Relaxed structures: Hf2ZrS3Se3

One point defect at a time was put into Hf2ZrS3Se3: Se-on-Hf antisite (next to 3 S and 3 Se); Hf vacancy (next to 6 S). The perfect cell has 36 atoms. Its lattice was held, and the atoms relaxed.

Hf2ZrS3Se3 (P3m1), relaxed in rev-vdW-DF2 (VASP):
{"group": "P3m1", "cell": {"a": 3.684, "c": 17.989}, "sites": [["Hf", "1a", 0, 0, 0.3342], ["Hf", "1a", 0, 0, 0.6691], ["S", "1b", "1/3", "2/3", 0.4132], ["S", "1b", "1/3", "2/3", 0.7467], ["S", "1c", "2/3", "1/3", 0.2552], ["Se", "1b", "1/3", "2/3", 0.0914], ["Se", "1c", "2/3", "1/3", 0.5788], ["Se", "1c", "2/3", "1/3", 0.9105], ["Zr", "1a", 0, 0, 0.0009]]}

A neutral Se-on-Hf antisite (next to 3 S and 3 Se) in Hf2ZrS3Se3 (P3m1), 36-atom cell, relaxed in rev-vdW-DF2 (VASP):
{"group": "P3m1", "cell": {"a": 7.368, "c": 17.989}, "sites": [["Hf", "1a", 0, 0, 0.6661], ["Hf", "3d", 0.5003, 0.0006, 0.6656], ["Hf", "3d", 0.5047, 0.0093, 0.3231], ["S", "1b", "1/3", "2/3", 0.2509], ["S", "1b", "1/3", "2/3", 0.5859], ["S", "1c", "2/3", "1/3", 0.7447], ["S", "3d", 0.1671, 0.3342, 0.7446], ["S", "3d", 0.3274, 0.1637, 0.2537], ["S", "3d", 0.333, 0.1665, 0.5869], ["Se", "1a", 0, 0, 0.3572], ["Se", "1b", "1/3", "2/3", 0.9087], ["Se", "1c", "2/3", "1/3", 0.0903], ["Se", "1c", "2/3", "1/3", 0.4178], ["Se", "3d", 0.1661, 0.3321, 0.0891], ["Se", "3d", 0.1727, 0.3455, 0.423], ["Se", "3d", 0.3344, 0.1672, 0.9082], ["Zr", "1a", 0, 0, 0.9983], ["Zr", "3d", 0.0001, 0.5001, 0.9992]]}

A neutral Hf vacancy (next to 6 S) in Hf2ZrS3Se3 (P3m1), 36-atom cell, spin-polarized, relaxed in rev-vdW-DF2 (VASP):
{"group": "P3m1", "cell": {"a": 7.368, "c": 17.989}, "sites": [["Hf", "1a", 0, 0, 0.3349], ["Hf", "3d", 0.0001, 0.5001, 0.3351], ["Hf", "3d", 0.0003, 0.5002, 0.6663], ["S", "1b", "1/3", "2/3", 0.2568], ["S", "1b", "1/3", "2/3", 0.5855], ["S", "1c", "2/3", "1/3", 0.7475], ["S", "3d", 0.1696, 0.3393, 0.7423], ["S", "3d", 0.3337, 0.1668, 0.2568], ["S", "3d", 0.3418, 0.1709, 0.5901], ["Se", "1b", "1/3", "2/3", 0.9033], ["Se", "1c", "2/3", "1/3", 0.0858], ["Se", "1c", "2/3", "1/3", 0.4255], ["Se", "3d", 0.1665, 0.333, 0.4251], ["Se", "3d", 0.1668, 0.3337, 0.086], ["Se", "3d", 0.3329, 0.1665, 0.9039], ["Zr", "1a", 0, 0, 0.9947], ["Zr", "3d", 0.0001, 0.5, 0.9945]]}
